Crystal record: InBSbAs (P3m1)

InBSbAs was modelled from InGaPAs (P3m1; itself made from InP by substitution) by replacing Ga by B, then replacing P by Sb.

The geometry is from PBEsol (VASP, 520 eV cutoff) under symmetry constraints. Values from the machine-learned potential PET-OMat-S follow a separate relaxation.

Computing times, on virtual CPUs of a shared server
Method | k-points | One run
PBEsol (VASP) | 11×11×5 | not given
r2SCAN (GPAW) | 11×11×5 | 1.8 min on 8 CPUs
HSE06 (VASP) | 6×6×3 | not given
PET-OMat-S | n/a | under 1 s on 1 CPU
One run is the wall time to compute the 4-atom cell from scratch, at fixed geometry with those k-points, plus any analysis of its bands, orbitals and charges, which differs between methods.

An atom moved by 0.9 Å as the cell relaxed, so its bonds may not be those that it was built with. The cell's proportions changed by 58% as it relaxed. A machine-learned potential finds that this structure, once disturbed, distorts and gains at least 25 meV per atom. The density of states is a broadened average over interpolated bands, and can be 20% or more from the value at the Fermi level itself. The Fermi velocity is from interpolated bands, which at times puts it 10 to 20% too low.

The crystal is trigonal (P3m1). Its primitive cell in fractional coordinates:
a, b, c = 3.297, 3.297, 8.991 Å; α, β, γ = 90°, 90°, 120°
Sb 0.6667 0.3333 0.2451
B 0.6667 0.3333 0.9894
As 0 0 0.9136
In 0 0 0.6019

Formation energy (eV/atom): PBEsol gives 0.153, PET-OMat-S gives 0.163
Volume per atom (Å³): PBEsol gives 21.16, PET-OMat-S gives 21.90
Density of states at E_F (states/eV per atom): PBEsol gives 0.41
Highest phonon at Γ (cm⁻¹): PBEsol gives 700, PET-OMat-S gives 653
Mean Fermi velocity (10⁵ m/s): PBEsol gives 7.6

It has no band gap in PBEsol.

At 0 K, PBEsol finds no imaginary vibration at the zone centre, though PET-OMat-S finds almost no stiffness against one strain. In PBEsol it is unstable against its elements.